Relaxed structures: Li3Mg3Hg2

One point defect at a time was put into Li3Mg3Hg2: Li vacancy; Mg-on-Li antisite; Li-on-Mg antisite. The perfect cell has 24 atoms. Its lattice was held, and the atoms relaxed.

Li3Mg3Hg2 (P-6m2), relaxed in PBEsol (GPAW):
{"group": "P-6m2", "cell": {"a": 6.044, "c": 4.813}, "sites": [["Hg", "1b", 0, 0, 0.5], ["Hg", "1e", "2/3", "1/3", 0], ["Li", "3k", 0.5075, 0.0151, 0.5], ["Mg", "3j", 0.165, 0.33, 0]]}

A neutral Li vacancy in Li3Mg3Hg2 (P-6m2), 24-atom cell, relaxed in PBEsol (GPAW):
23
Lattice="-3.022 5.2342 -4.8134 6.0439 0 -4.8134 -3.022 -5.2342 -4.8134" pbc="T T T"
Hg 0.115 -0.103 -12.03
Mg -1.435 0.915 -9.779
Hg -3.011 -1.738 -9.627
Mg -4.522 0.862 -9.638
Mg 1.538 0.888 -9.627
Mg 1.559 -4.326 -9.498
Mg 0.075 -1.7 -9.474
Hg 0.022 3.519 -9.534
Li -2.96 -0.057 -7.271
Li -4.497 -2.639 -7.199
Li -1.608 -2.617 -7.245
Li 4.267 -2.632 -7.234
Li 2.876 -0.222 -7.206
Hg -0.032 0.15 -7.224
Li -1.512 2.659 -7.241
Li 1.493 2.699 -7.169
Li -0.048 5.15 -7.196
Hg -2.986 -1.74 -4.906
Mg 0.055 -1.721 -4.942
Mg -1.492 0.858 -4.783
Mg 1.507 0.887 -4.803
Mg -3.025 3.513 -4.844
Hg -0.048 -0.028 -2.407

A neutral Mg-on-Li antisite in Li3Mg3Hg2 (P-6m2), 24-atom cell, relaxed in PBEsol (GPAW):
24
Lattice="-3.022 5.2342 -4.8134 6.0439 0 -4.8134 -3.022 -5.2342 -4.8134" pbc="T T T"
Hg -0.007 0.002 -12.039
Mg -0.029 -1.735 -9.686
Mg -1.517 0.843 -9.567
Mg 1.486 0.858 -9.627
Hg 0.007 3.496 -9.616
Li -4.444 -2.574 -7.227
Li -1.576 -2.56 -7.219
Mg 1.573 -2.581 -7.22
Li 4.506 -2.56 -7.206
Li -3.051 -0.087 -7.207
Li 3.058 -0.052 -7.234
Hg -0.002 -0.007 -7.214
Li 1.421 2.635 -7.234
Li -1.429 2.672 -7.213
Li 0.017 5.15 -7.221
Mg 4.537 0.842 -4.861
Mg -1.53 -4.371 -4.813
Hg -3.013 -1.742 -4.824
Mg -0.025 -1.726 -4.766
Mg -1.496 0.873 -4.824
Mg 1.493 0.86 -4.813
Mg -3.014 3.502 -4.803
Hg -0.003 3.488 -4.813
Hg 0.015 0.009 -2.407

A neutral Li-on-Mg antisite in Li3Mg3Hg2 (P-6m2), 24-atom cell, relaxed in PBEsol (GPAW):
24
Lattice="-3.022 5.2342 -4.8134 6.0439 0 -4.8134 -3.022 -5.2342 -4.8134" pbc="T T T"
Hg -0.001 0 -12.039
Mg 1.533 -4.35 -9.631
Mg -0.058 -1.682 -9.616
Hg 3.002 -1.733 -9.627
Mg -4.509 0.856 -9.629
Li -1.477 0.853 -9.627
Mg 1.427 0.891 -9.638
Li -4.478 -2.565 -7.214
Li -1.584 -2.581 -7.206
Li 1.585 -2.614 -7.197
Li 4.465 -2.572 -7.235
Li -2.987 -0.065 -7.243
Li 3.005 -0.074 -7.226
Hg -0.001 0.001 -7.214
Li -1.424 2.627 -7.247
Li 1.451 2.651 -7.22
Li 0.035 5.154 -7.193
Mg 0.026 -1.757 -4.811
Hg 3.021 -1.739 -4.817
Mg -1.51 0.847 -4.809
Mg 1.499 0.86 -4.801
Mg -3.017 3.506 -4.826
Hg -0.006 3.487 -4.809
Hg 0.001 -0.001 -2.407
